Computed properties of Co3RhPt2Al8 (Cm)

This crystal was derived from Co2NiAl4 (R-3m) by replacing Ni by Pt, then replacing 25% of the Co by Rh in an ordered pattern.

Method
r2SCAN: meta-GGA DFT (our DFT code), gave the structure
HSE06: hybrid DFT (our DFT code), relaxed for itself
SevenNet-l3i5: machine-learned potential, relaxed for itself

Computing times, on virtual CPUs of a shared AMD EPYC server
Method | k-points | One run
r2SCAN (our DFT code) | 7×7×4 | 2.9 min on 1 CPU
r2SCAN (VASP) | 7×7×4 | not given
TM (VASP) | 7×7×4 | not given
r2SCAN+rVV10 (our DFT code) | 7×7×4 | 97 s on 1 CPU
HSE06 (our DFT code) | 7×7×4 | 93 s on 8 CPUs
SevenNet-l3i5 | n/a | 1.1 s on 1 CPU
One run is the wall time to compute the 14-atom cell from scratch, at fixed geometry with those k-points, plus any analysis of its bands, orbitals and charges, which differs between methods.

The properties listed below are for a state with no moment on Co. HSE06 tends to make a metal's bands too wide and its moments too large, so a GGA is often nearer to measurement. The density of states is a broadened average over interpolated bands, and can be 20% or more from the value at the Fermi level itself.

Structure
data_Co3RhPt2Al8
_symmetry_space_group_name_H-M 'Cm'
_symmetry_Int_Tables_number 8
_cell_length_a 13.389
_cell_length_b 4.107
_cell_length_c 7.13
_cell_angle_alpha 90
_cell_angle_beta 100.18
_cell_angle_gamma 90
loop_
_atom_site_label
_atom_site_fract_x
_atom_site_fract_y
_atom_site_fract_z
Al1 0.8056 0 0.9339
Al2 0.3015 0 0.4355
Al3 0.2014 0 0.0731
Al4 0.6997 0 0.5613
Al5 0.9181 0 0.307
Al6 0.4162 0 0.8051
Al7 0.0777 0 0.6856
Al8 0.5798 0 0.1987
Rh1 0.6193 0 0.8738
Co1 0.1169 0 0.3708
Co2 0.3837 0 0.1281
Co3 0.8833 0 0.6276
Pt1 0.9985 0 0.0033
Pt2 0.4982 0 0.4962

Properties
Property | r2SCAN | HSE06 | SevenNet-l3i5
Formation energy (eV/atom) | −0.698 | −0.698 | −0.745
Volume per atom (Å³) | 13.78 | 13.64 | 14.05
Density of states within 0.4 eV of E_F (states/eV per atom) | 0.37 | 0.28 | n/a

It has no band gap in r2SCAN. It has none in HSE06 either.

Stability
Its r2SCAN energy of mixing from Co2PtAl4 and Rh2PtAl4 in the R-3m structure is +4 meV/atom.